Ba4AlGaTe8 (Pm)

Ba4AlGaTe8 was modelled from Ba2AlTe4 (P21/m) by replacing 50% of the Al by Ga in an ordered pattern.

We optimised the atoms and lattice with plane-wave r2SCAN, keeping the symmetry. For comparison we relaxed it with PBEsol and the machine-learned potential PET-OMat-S.

Computing times, on virtual CPUs of a shared AMD EPYC server
Method | k-points | One run
r2SCAN | 5×5×4 | 4.3 min on 2 CPUs
PBEsol | 5×5×4 | 3.9 min on 1 CPU
r2SCAN (second run) | 5×5×4 | 2.5 min on 2 CPUs
HSE06 | 5×5×4 | 3.3 min on 16 CPUs
HISS | 5×5×4 | 4.6 min on 16 CPUs
PET-OMat-S | n/a | under 1 s on 1 CPU
One run is the wall time to compute the 14-atom cell from scratch, at fixed geometry with those k-points, plus any analysis of its bands, orbitals and charges, which differs between methods.

The density of states is a broadened average over interpolated bands, and can be 20% or more from the value at the Fermi level itself.

The crystal is monoclinic (Pm). Its primitive cell in fractional coordinates:
a, b, c = 8.161, 6.798, 9.907 Å; α, β, γ = 90°, 107.52°, 90°
Ga 0.7555 0.75 0.811
Al 0.2462 0.25 0.1894
Te 0.9001 0.75 0.0809
Te 0.0984 0.25 0.9202
Te 0.9211 0.75 0.624
Te 0.0786 0.25 0.3742
Te 0.4968 0.0088 0.7378
Te 0.5033 0.9927 0.2621
Te 0.5033 0.5073 0.2621
Te 0.4968 0.4912 0.7378
Ba 0.2246 0.75 0.4307
Ba 0.7782 0.25 0.5708
Ba 0.2564 0.75 0.9412
Ba 0.7407 0.25 0.0577

Property | r2SCAN | PBEsol | PET-OMat-S
Formation energy (eV/atom) | −1.390 | −1.164 | −1.179
Volume per atom (Å³) | 37.43 | 35.23 | 38.01
Bulk modulus (GPa) | n/a | 28 | 24
Density of states within 0.4 eV of E_F (states/eV per atom) | 0.08 | 0.08 | n/a
Shear modulus (GPa) | n/a | 14 | 13

It has no band gap in r2SCAN, and the states at the Fermi level are mainly Te p. It has none in HSE06 or HISS either.

At 0 K, r2SCAN finds no imaginary vibration at the zone centre, though PET-OMat-S finds it unstable, with imaginary vibration in a supercell of 56 atoms (down to 49i cm⁻¹).